Relaxed structures: Sc4IrNi2Zn

One point defect at a time was put into Sc4IrNi2Zn: Zn vacancy; Zn-on-Ir antisite. The perfect cell has 32 atoms. Its lattice was held, and the atoms relaxed.

A neutral Zn vacancy in Sc4IrNi2Zn (R-3m), 32-atom cell, relaxed in r2SCAN (VASP):
{"group": "R-3m", "cell": {"a": 9.082, "c": 22.384}, "sites": [["Ir", "3b", 0, 0, 0.5], ["Ir", "9d", 0, 0.5, 0.5], ["Ni", "6c", 0, 0, 0.2502], ["Ni", "18h", 0.0044, 0.5022, 0.248], ["Sc", "6c", 0, 0, 0.1257], ["Sc", "6c", 0, 0, 0.3772], ["Sc", "18h", 0.0015, 0.5007, 0.8735], ["Sc", "18h", 0.0108, 0.5054, 0.6232], ["Zn", "9e", 0, 0.5, 0]]}

A neutral Zn vacancy in Sc4IrNi2Zn (R-3m), 32-atom cell, relaxed in PBEsol (Quantum ESPRESSO):
{"group": "R-3m", "cell": {"a": 8.997, "c": 22.143}, "sites": [["Ir", "3b", 0, 0, 0.5], ["Ir", "9d", 0, 0.5, 0.5], ["Ni", "6c", 0, 0, 0.25], ["Ni", "18h", 0.005, 0.5025, 0.2478], ["Sc", "6c", 0, 0, 0.1255], ["Sc", "6c", 0, 0, 0.3771], ["Sc", "18h", 0.0016, 0.5008, 0.8736], ["Sc", "18h", 0.0111, 0.5055, 0.6232], ["Zn", "9e", 0, 0.5, 0]]}

A neutral Zn-on-Ir antisite in Sc4IrNi2Zn (R-3m), 32-atom cell, relaxed in r2SCAN (VASP):
{"group": "R-3m", "cell": {"a": 9.082, "c": 22.384}, "sites": [["Ir", "9e", 0, 0.5, 0], ["Ni", "6c", 0, 0, 0.2481], ["Ni", "18h", 0.0005, 0.5003, 0.2503], ["Sc", "6c", 0, 0, 0.1242], ["Sc", "6c", 0, 0, 0.3735], ["Sc", "18h", 0.0014, 0.5007, 0.1226], ["Sc", "18h", 0.0044, 0.5022, 0.3735], ["Zn", "3a", 0, 0, 0], ["Zn", "3b", 0, 0, 0.5], ["Zn", "9d", 0, 0.5, 0.5]]}

A neutral Zn-on-Ir antisite in Sc4IrNi2Zn (R-3m), 32-atom cell, relaxed in PBEsol (Quantum ESPRESSO):
{"group": "R-3m", "cell": {"a": 8.997, "c": 22.143}, "sites": [["Ir", "9e", 0, 0.5, 0], ["Ni", "6c", 0, 0, 0.2482], ["Ni", "18h", 0.0004, 0.5002, 0.2504], ["Sc", "6c", 0, 0, 0.1242], ["Sc", "6c", 0, 0, 0.3735], ["Sc", "18h", 0.0015, 0.5007, 0.1227], ["Sc", "18h", 0.0042, 0.5021, 0.3735], ["Zn", "3a", 0, 0, 0], ["Zn", "3b", 0, 0, 0.5], ["Zn", "9d", 0, 0.5, 0.5]]}
